Relaxed structures: NaCoO2

One point defect at a time was put into NaCoO2: O vacancy; Co vacancy; H interstitial. The perfect cell has 28 atoms. Its lattice was held, and the atoms relaxed.

A neutral O vacancy in NaCoO2 (R-3m), 28-atom cell, relaxed in PBEsol (VASP):
{"group": "R3", "cell": {"a": 7.647, "c": 15.381}, "sites": [["Co", "3a", 0, 0, 0.4999], ["Co", "9b", 0.0461, 0.816, 0.1658], ["Co", "9b", 0.1429, 0.428, 0.4995], ["Na", "3a", 0, 0, 0.9978], ["Na", "9b", 0.0468, 0.8088, 0.666], ["Na", "9b", 0.1409, 0.4243, 0.0001], ["O", "3a", 0, 0, 0.7701], ["O", "9b", 0.0492, 0.8097, 0.8953], ["O", "9b", 0.0505, 0.8133, 0.4368], ["O", "9b", 0.1417, 0.4267, 0.2291], ["O", "9b", 0.1471, 0.4337, 0.7719]]}

A neutral Co vacancy in NaCoO2 (R-3m), 28-atom cell, spin-polarized, relaxed in PBEsol (VASP):
{"group": "R-3", "cell": {"a": 7.647, "c": 15.381}, "sites": [["Co", "18f", 0.0499, 0.808, 0.6664], ["Na", "3b", 0, 0, 0.5], ["Na", "18f", 0.0534, 0.8236, 0.159], ["O", "6c", 0, 0, 0.2728], ["O", "18f", 0.0466, 0.8082, 0.3965], ["O", "18f", 0.0559, 0.7851, 0.9351]]}

A neutral H interstitial in NaCoO2 (R-3m), 28-atom cell, spin-polarized, relaxed in PBEsol (VASP):
29
Lattice="4.172 1.4452 -5.1269 -0.8344 -4.3356 -5.1269 -3.3376 2.8904 -5.1269" pbc="T T T"
O -0.028 -0.024 -11.892
Na 0.814 -1.481 -10.266
Na -1.663 -0.016 -10.275
Na 0.885 1.389 -10.185
Na -4.131 -1.362 -10.141
O 1.567 -3.048 -8.728
O -0.852 -1.462 -8.661
O -0.859 1.407 -8.663
O 1.667 2.86 -8.65
O -3.336 0.03 -8.638
O 1.679 -0.012 -8.642
Co 2.444 -1.541 -7.835
Co -0.027 -2.921 -7.697
Co -2.512 -1.45 -7.693
Co -0.009 -0.022 -7.698
Co -2.487 1.447 -7.677
Co 2.489 1.461 -7.669
Co -0.024 2.854 -7.71
O 0.82 -1.487 -6.761
O -1.687 -2.871 -6.717
O -1.674 -0.015 -6.726
O 0.817 1.425 -6.724
O -1.665 2.881 -6.726
H 2.977 -0.67 -6.536
O 3.473 0.222 -6.502
Na -0.839 -1.451 -5.136
Na 1.553 -0.037 -5.112
Na -0.854 1.442 -5.129
O -0.035 -0.018 -3.505
